Relaxed structures: Si

Biaxial strain was applied to pure Si in the (0001) plane. Positive strain is tensile. The atoms and the rest of the lattice relaxed, so that the only stress is the imposed one.

Si (R-3), -1% biaxial strain in the (0001) plane, relaxed in PBEsol (VASP):
{"group": "R-3", "cell": {"a": 9.275, "c": 5.64}, "sites": [["Si", "6c", 0, 0, 0.2859], ["Si", "18f", 0.0344, 0.7677, 0.2423]]}

Si (R-3), -0.5% biaxial strain in the (0001) plane, relaxed in PBEsol (VASP):
{"group": "R-3", "cell": {"a": 9.322, "c": 5.623}, "sites": [["Si", "6c", 0, 0, 0.2851], ["Si", "18f", 0.0348, 0.7683, 0.2424]]}

Si (R-3), +0.5% biaxial strain in the (0001) plane, relaxed in PBEsol (VASP):
{"group": "R-3", "cell": {"a": 9.415, "c": 5.588}, "sites": [["Si", "6c", 0, 0, 0.2834], ["Si", "18f", 0.0358, 0.7695, 0.2426]]}

Si (R-3), +1% biaxial strain in the (0001) plane, relaxed in PBEsol (VASP):
{"group": "R-3", "cell": {"a": 9.462, "c": 5.572}, "sites": [["Si", "6c", 0, 0, 0.2826], ["Si", "18f", 0.0362, 0.77, 0.2428]]}

Si (R-3), +1% biaxial strain in the (0001) plane, other dimensions held, relaxed in PBEsol (VASP):
{"group": "R-3", "cell": {"a": 9.462, "c": 5.605}, "sites": [["Si", "6c", 0, 0, 0.2838], ["Si", "18f", 0.0359, 0.7695, 0.2441]]}
